Relaxed structures: Hf4Ti2CN5

One point defect at a time was put into Hf4Ti2CN5: C-on-N antisite (site 3 of 5); Hf vacancy (site 2 of 4). The perfect cell has 24 atoms. Its lattice was held, and the atoms relaxed.

Hf4Ti2CN5 (P1), relaxed in r2SCAN:
24
Lattice="-0.0013 -6.3279 -0.0001 -1.8295 -3.1643 5.1767 -6.3087 -1.5833 -5.1439" pbc="T T T"
C -5.339 -6.329 -3.831
C -5.338 -3.165 -3.831
Ti -4.513 -4.747 -2.613
Ti -4.513 -1.583 -2.613
Hf -7.135 -6.328 -2.542
Hf -7.135 -3.164 -2.542
N -3.642 -6.328 -1.282
N -3.641 -3.164 -1.282
N -6.271 -7.911 -1.246
N -6.27 -4.747 -1.246
Hf -2.784 -7.911 -0.005
Hf -2.783 -4.747 -0.005
Ti -5.45 -9.493 0.063
Hf -8.072 -7.91 0.068
Ti -5.45 -6.329 0.063
Hf -8.071 -4.747 0.068
N -4.566 -7.911 1.291
N -1.834 -6.328 1.304
N -4.565 -4.747 1.291
N -1.834 -3.164 1.304
Hf -3.699 -9.493 2.568
Hf -3.698 -6.33 2.568
N -2.76 -7.911 3.868
N -2.759 -4.747 3.868

Hf4Ti2CN5 (P1), relaxed in PBEsol:
24
Lattice="-0.0023 -6.2854 -0.001 -1.8178 -3.1425 5.1391 -6.275 -1.5745 -5.1103" pbc="T T T"
C -5.302 -6.288 -3.803
C -5.301 -3.146 -3.803
Ti -4.486 -4.716 -2.582
Ti -4.484 -1.573 -2.581
Hf -7.107 -6.288 -2.525
Hf -7.106 -3.145 -2.525
N -3.641 -6.286 -1.282
N -3.64 -3.144 -1.282
N -6.223 -7.859 -1.237
N -6.222 -4.716 -1.237
Ti -5.412 -9.431 0.047
Hf -2.766 -7.858 -0.007
Ti -5.411 -6.288 0.047
Hf -2.765 -4.716 -0.007
Hf -8.031 -7.859 0.057
Hf -8.03 -4.716 0.058
N -4.557 -7.858 1.273
N -1.819 -6.286 1.293
N -4.556 -4.716 1.274
N -1.817 -3.143 1.293
Hf -3.677 -9.43 2.548
Hf -3.676 -6.287 2.548
N -2.74 -7.857 3.842
N -2.739 -4.715 3.842

A neutral C-on-N antisite (site 3 of 5) in Hf4Ti2CN5 (P1), 24-atom cell, relaxed in r2SCAN:
24
Lattice="-0.0013 -6.3279 -0.0001 -1.8295 -3.1643 5.1767 -6.3087 -1.5833 -5.1439" pbc="T T T"
C -5.343 -6.332 -3.83
C -5.345 -3.162 -3.831
Ti -4.501 -4.745 -2.613
Ti -4.517 -1.583 -2.608
Hf -7.133 -6.331 -2.541
Hf -7.137 -3.162 -2.542
N -6.276 -7.911 -1.255
N -3.641 -6.328 -1.282
N -6.29 -4.748 -1.255
N -3.641 -3.166 -1.282
Hf -2.794 -7.911 0.001
Hf -2.792 -4.748 -0.009
Ti -5.442 -9.466 0.063
Hf -8.069 -7.912 0.069
Ti -5.442 -6.357 0.065
Hf -8.068 -4.747 0.066
C -4.587 -7.911 1.287
N -1.826 -6.318 1.299
N -4.565 -4.746 1.29
N -1.823 -3.175 1.303
Hf -3.701 -9.48 2.563
Hf -3.7 -6.342 2.565
N -2.752 -7.911 3.884
N -2.737 -4.745 3.874

A neutral C-on-N antisite (site 3 of 5) in Hf4Ti2CN5 (P1), 24-atom cell, relaxed in PBEsol:
24
Lattice="-0.0023 -6.2854 -0.001 -1.8178 -3.1425 5.1391 -6.275 -1.5745 -5.1103" pbc="T T T"
C -5.305 -6.291 -3.803
C -5.306 -3.142 -3.803
Ti -4.479 -4.715 -2.581
Ti -4.487 -1.574 -2.579
Hf -7.104 -6.29 -2.525
Hf -7.108 -3.142 -2.526
N -3.64 -6.286 -1.282
N -3.639 -3.145 -1.281
N -6.228 -7.86 -1.244
N -6.239 -4.717 -1.243
Ti -5.408 -9.412 0.046
Hf -2.772 -7.858 -0.003
Ti -5.407 -6.306 0.049
Hf -2.771 -4.716 -0.009
Hf -8.028 -7.86 0.059
Hf -8.028 -4.715 0.058
C -4.574 -7.858 1.271
N -1.813 -6.278 1.289
N -4.556 -4.715 1.274
N -1.811 -3.151 1.293
Hf -3.678 -9.421 2.546
Hf -3.676 -6.295 2.547
N -2.719 -4.713 3.848
N -2.734 -7.858 3.854

A neutral Hf vacancy (site 2 of 4) in Hf4Ti2CN5 (P1), 24-atom cell, relaxed in r2SCAN:
23
Lattice="-0.0013 -6.3279 -0.0001 -1.8295 -3.1643 5.1767 -6.3087 -1.5833 -5.1439" pbc="T T T"
C -5.296 -6.329 -3.857
C -5.341 -3.164 -3.831
Ti -4.599 -7.855 -2.585
Ti -4.581 -4.8 -2.572
Hf -7.131 -3.165 -2.531
N -3.645 -6.305 -1.296
N -3.626 -3.19 -1.284
N -6.234 -7.98 -1.196
N -6.233 -4.677 -1.194
Hf -8.054 -7.905 0.048
Hf -2.819 -7.906 -0.034
Ti -5.488 -6.317 -0.039
Hf -8.06 -4.753 0.049
Hf -2.71 -4.746 0.044
Ti -5.409 -3.18 0.076
N -1.897 -6.4 1.237
N -1.886 -3.092 1.237
N -4.567 -7.912 1.316
N -4.545 -4.75 1.296
Hf -3.639 -6.305 2.573
Hf -3.619 -3.19 2.58
N -2.741 -7.908 3.871
N -2.855 -4.749 3.914

A neutral Hf vacancy (site 2 of 4) in Hf4Ti2CN5 (P1), 24-atom cell, relaxed in PBEsol:
23
Lattice="-0.0023 -6.2854 -0.001 -1.8178 -3.1425 5.1391 -6.275 -1.5745 -5.1103" pbc="T T T"
C -5.271 -6.289 -3.823
C -5.301 -3.144 -3.805
Ti -4.561 -7.81 -2.564
Ti -4.547 -4.763 -2.552
Hf -7.102 -3.145 -2.517
N -3.639 -6.265 -1.294
N -3.624 -3.167 -1.282
N -6.198 -7.917 -1.195
N -6.196 -4.658 -1.192
Hf -8.018 -7.854 0.04
Hf -2.803 -7.854 -0.035
Ti -5.45 -6.277 -0.042
Hf -8.023 -4.722 0.042
Hf -2.698 -4.714 0.04
Ti -5.372 -3.159 0.073
N -1.873 -6.352 1.235
N -1.863 -3.077 1.234
N -4.556 -7.858 1.297
N -4.539 -4.719 1.279
Hf -3.621 -6.264 2.552
Hf -3.601 -3.167 2.56
N -2.722 -7.855 3.843
N -2.822 -4.717 3.884
